Crystal record: Cr21Fe2C6 (Fm-3m)

The starting structure is Materials Project mp-1213780.

VASP relaxed the atoms and the lattice in PBE, with PBE PAW potentials (C, Cr_pv, Fe_pv), a 520 eV cutoff, Gaussian smearing of 0.1 eV and 5×5×5 k-points along the computed cell's own vectors. The spins are collinear and spin–orbit coupling is left out, so no moment has an orbital part. An atom's moment is the part within a sphere round it, so the atoms' moments needn't add up to the cell's. In a test, such moments on V to Ni lay typically 0.2 to 0.4 μB from measured ordered moments. In a test, a search of spin orders like the one below ended with antiparallel spins for three in four known antiferromagnets, and with parallel ones for seven in eight ferromagnets.

Computing times, on virtual CPUs of a shared Intel Xeon server
Method | k-points | Work | Runs | Total CPU time
PBE (VASP) | 5×5×5 | 1 cell of 29 atoms, relaxed | 5 | 3.5 h
A total includes any relaxation, mostly from another method's geometry, and further runs for band edges, spin states, other properties or references, whose cells and meshes can differ.

The PBE formation energy is against the pure elements, each relaxed by the same method, and has no fitted corrections. In a test on known compounds, such values lay typically 0.05 eV per atom from measured enthalpies, and over 0.18 in one case of ten. It doesn't show whether the crystal is stable against other compounds.

The crystal is cubic (Fm-3m). Its 29-atom cell in JSON:
{"lattice_angstrom": [[0.0, 5.2685, 5.2685], [5.2685, 0.0, 5.2685], [5.2685, 5.2685, 0.0]], "species": ["C", "C", "C", "C", "C", "C", "Cr", "Cr", "Cr", "Cr", "Cr", "Cr", "Cr", "Cr", "Cr", "Cr", "Cr", "Cr", "Cr", "Cr", "Cr", "Cr", "Cr", "Cr", "Cr", "Cr", "Cr", "Fe", "Fe"], "fractional": [[0.7229, 0.2771, 0.2771], [0.2771, 0.7229, 0.7229], [0.2771, 0.7229, 0.2771], [0.7229, 0.2771, 0.7229], [0.2771, 0.2771, 0.7229], [0.7229, 0.7229, 0.2771], [0.3394, 0.0, 0.0], [0.6606, 0.0, 0.0], [0.0, 0.3394, 0.6606], [0.0, 0.6606, 0.3394], [0.0, 0.3394, 0.0], [0.6606, 0.0, 0.3394], [0.0, 0.6606, 0.0], [0.3394, 0.0, 0.6606], [0.0, 0.0, 0.3394], [0.0, 0.0, 0.6606], [0.6606, 0.3394, 0.0], [0.3394, 0.6606, 0.0], [0.382, 0.382, 0.382], [0.618, 0.618, 0.618], [0.382, 0.382, 0.854], [0.382, 0.854, 0.382], [0.618, 0.618, 0.146], [0.618, 0.146, 0.618], [0.854, 0.382, 0.382], [0.146, 0.618, 0.618], [0.0, 0.0, 0.0], [0.25, 0.25, 0.25], [0.75, 0.75, 0.75]]}

Spin moments in μB, in the same order of atoms:
PBE: 0.00 0.00 0.00 0.00 0.00 0.00 0.00 0.00 0.00 0.00 0.00 0.00 0.00 0.00 0.00 0.00 0.00 0.00 −0.38 0.38 −0.38 −0.38 0.38 0.38 −0.38 0.38 0.00 1.78 −1.78

Property | Method and value
Net spin moment of the 29-atom cell | PBE gives 0.00 μB
Formation energy | PBE gives −0.057 eV/atom
Volume | PBE gives 10.09 Å³ per atom

In PBE the state given has antiparallel spins that cancel, and no gap or one of under 0.1 eV. Its spins started with sizes of 3 μB on Fe. The crystal was first relaxed from a start with parallel spins, and one other pattern of signs was then tried at that geometry. That lay 30 meV per atom of Fe below the first state, so it was relaxed in its turn and is the one given. The first had antiparallel spins that don't cancel, with a net moment of 2.53 μB for this cell. An order that wasn't tried may lie lower. The relaxation kept the symmetry of the atoms and their starting spins. Any distortions of under 0.02 Å were then averaged out.